Relaxed structures: Pd2InAl

Films of Pd2InAl with (110) faces were cut to different thicknesses. Each has the bulk's composition, and bare surfaces. The in-plane lattice was held at the bulk's, and all atoms relaxed.

Pd2InAl (P4/mmm), relaxed in PBEsol:
{"group": "P4/mmm", "cell": {"a": 3.054, "c": 6.696}, "sites": [["Al", "1d", 0.5, 0.5, 0.5], ["In", "1c", 0.5, 0.5, 0], ["Pd", "2g", 0, 0, 0.2824]]}

The (110) surface of Pd2InAl (P4/mmm), 4.3 Å film, relaxed in r2SCAN:
8
Lattice="6.7296 0 0 0 4.3388 0 0 0 15.1601" pbc="T T F"
In 0 0 6.398
Al 3.365 0 6.572
Pd 1.87 2.169 6.552
Pd 4.859 2.169 6.552
Pd 1.87 0 8.608
Pd 4.859 0 8.608
Al 3.365 2.169 8.588
In 0 2.169 8.762

The (110) surface of Pd2InAl (P4/mmm), 4.3 Å film, relaxed in PBEsol:
8
Lattice="6.6962 0 0 0 4.3191 0 0 0 15.1601" pbc="T T F"
In 0 0 6.4
Al 3.348 0 6.541
Pd 1.863 2.16 6.569
Pd 4.833 2.16 6.569
Pd 1.863 0 8.591
Pd 4.833 0 8.591
Al 3.348 2.16 8.619
In 0 2.16 8.76

The (110) surface of Pd2InAl (P4/mmm), 8.6 Å film, relaxed in r2SCAN:
16
Lattice="6.7296 0 0 0 4.3388 0 0 0 19.4802" pbc="T T F"
In 0 0 6.294
Al 3.365 0 6.537
Pd 1.89 2.169 6.622
Pd 4.839 2.169 6.622
In 0 2.169 8.604
Al 3.365 2.169 8.639
Pd 1.88 0 8.735
Pd 4.85 0 8.735
Pd 1.88 2.169 10.746
Pd 4.85 2.169 10.746
Al 3.365 0 10.841
In 0 0 10.877
Pd 1.89 0 12.858
Pd 4.839 0 12.858
Al 3.365 2.169 12.943
In 0 2.169 13.187

The (110) surface of Pd2InAl (P4/mmm), 8.6 Å film, relaxed in PBEsol:
16
Lattice="6.6962 0 0 0 4.3191 0 0 0 19.4802" pbc="T T F"
In 0 0 6.318
Al 3.348 0 6.528
Pd 1.878 2.16 6.64
Pd 4.818 2.16 6.64
In 0 2.16 8.615
Al 3.348 2.16 8.65
Pd 1.87 0 8.735
Pd 4.827 0 8.735
Pd 1.87 2.16 10.745
Pd 4.827 2.16 10.745
Al 3.348 0 10.831
In 0 0 10.865
Pd 1.878 0 12.84
Pd 4.818 0 12.84
Al 3.348 2.16 12.953
In 0 2.16 13.162

The (110) surface of Pd2InAl (P4/mmm), 13.0 Å film, relaxed in r2SCAN:
24
Lattice="6.7296 0 0 0 4.3388 0 0 0 23.8003" pbc="T T F"
In 0 0 6.24
Al 3.365 0 6.529
Pd 1.9 2.169 6.59
Pd 4.83 2.169 6.59
In 0 2.169 8.562
Al 3.365 2.169 8.644
Pd 1.886 0 8.723
Pd 4.844 0 8.723
In 0 0 10.805
Al 3.365 0 10.819
Pd 1.897 2.169 10.834
Pd 4.832 2.169 10.834
Pd 1.897 0 12.966
Pd 4.832 0 12.966
In 0 2.169 12.995
Al 3.365 2.169 12.982
Pd 1.886 2.169 15.077
Pd 4.844 2.169 15.077
In 0 0 15.238
Al 3.365 0 15.157
Pd 1.9 0 17.21
Pd 4.83 0 17.21
Al 3.365 2.169 17.271
In 0 2.169 17.56

The (110) surface of Pd2InAl (P4/mmm), 13.0 Å film, relaxed in PBEsol:
24
Lattice="6.6962 0 0 0 4.3191 0 0 0 23.8003" pbc="T T F"
In 0 0 6.278
Al 3.348 0 6.526
Pd 1.889 2.16 6.617
Pd 4.808 2.16 6.617
In 0 2.16 8.583
Pd 1.875 0 8.73
Pd 4.821 0 8.73
Al 3.348 2.16 8.664
In 0 0 10.81
Al 3.348 0 10.824
Pd 1.884 2.16 10.837
Pd 4.812 2.16 10.837
Pd 1.884 0 12.963
Pd 4.812 0 12.963
In 0 2.16 12.991
Al 3.348 2.16 12.977
Al 3.348 0 15.136
Pd 1.875 2.16 15.07
Pd 4.821 2.16 15.07
In 0 0 15.217
Pd 1.889 0 17.183
Pd 4.808 0 17.183
Al 3.348 2.16 17.274
In 0 2.16 17.522

The (110) surface of Pd2InAl (P4/mmm), 17.3 Å film, relaxed in r2SCAN:
32
Lattice="6.7296 0 0 0 4.3388 0 0 0 28.1204" pbc="T T F"
In 0 0 6.235
Al 3.365 0 6.533
Pd 1.898 2.169 6.576
Pd 4.832 2.169 6.576
In 0 2.169 8.554
Al 3.365 2.169 8.618
Pd 1.886 0 8.715
Pd 4.844 0 8.715
In 0 0 10.789
Al 3.365 0 10.819
Pd 1.905 2.169 10.797
Pd 4.825 2.169 10.797
Pd 1.897 0 12.952
Pd 4.833 0 12.952
In 0 2.169 12.971
Al 3.365 2.169 12.992
In 0 0 15.15
Al 3.365 0 15.128
Pd 1.897 2.169 15.168
Pd 4.833 2.169 15.168
Pd 1.905 0 17.323
Pd 4.825 0 17.323
In 0 2.169 17.331
Al 3.365 2.169 17.301
Pd 1.886 2.169 19.406
Pd 4.844 2.169 19.406
Al 3.365 0 19.502
In 0 0 19.566
Pd 1.898 0 21.544
Pd 4.832 0 21.544
Al 3.365 2.169 21.587
In 0 2.169 21.885

The (110) surface of Pd2InAl (P4/mmm), 17.3 Å film, relaxed in PBEsol:
32
Lattice="6.6962 0 0 0 4.3191 0 0 0 28.1204" pbc="T T F"
In 0 0 6.286
Al 3.348 0 6.542
Pd 1.886 2.16 6.617
Pd 4.81 2.16 6.617
In 0 2.16 8.588
Pd 1.875 0 8.734
Pd 4.821 0 8.734
Al 3.348 2.16 8.651
In 0 0 10.805
Al 3.348 0 10.833
Pd 1.891 2.16 10.811
Pd 4.805 2.16 10.811
Pd 1.885 0 12.957
Pd 4.811 0 12.957
In 0 2.16 12.977
Al 3.348 2.16 12.996
In 0 0 15.143
Al 3.348 0 15.124
Pd 1.885 2.16 15.164
Pd 4.811 2.16 15.164
Pd 1.891 0 17.31
Pd 4.805 0 17.31
In 0 2.16 17.315
Al 3.348 2.16 17.287
Pd 1.875 2.16 19.387
Pd 4.821 2.16 19.387
In 0 0 19.533
Al 3.348 0 19.469
Pd 1.886 0 21.503
Pd 4.81 0 21.503
Al 3.348 2.16 21.578
In 0 2.16 21.834
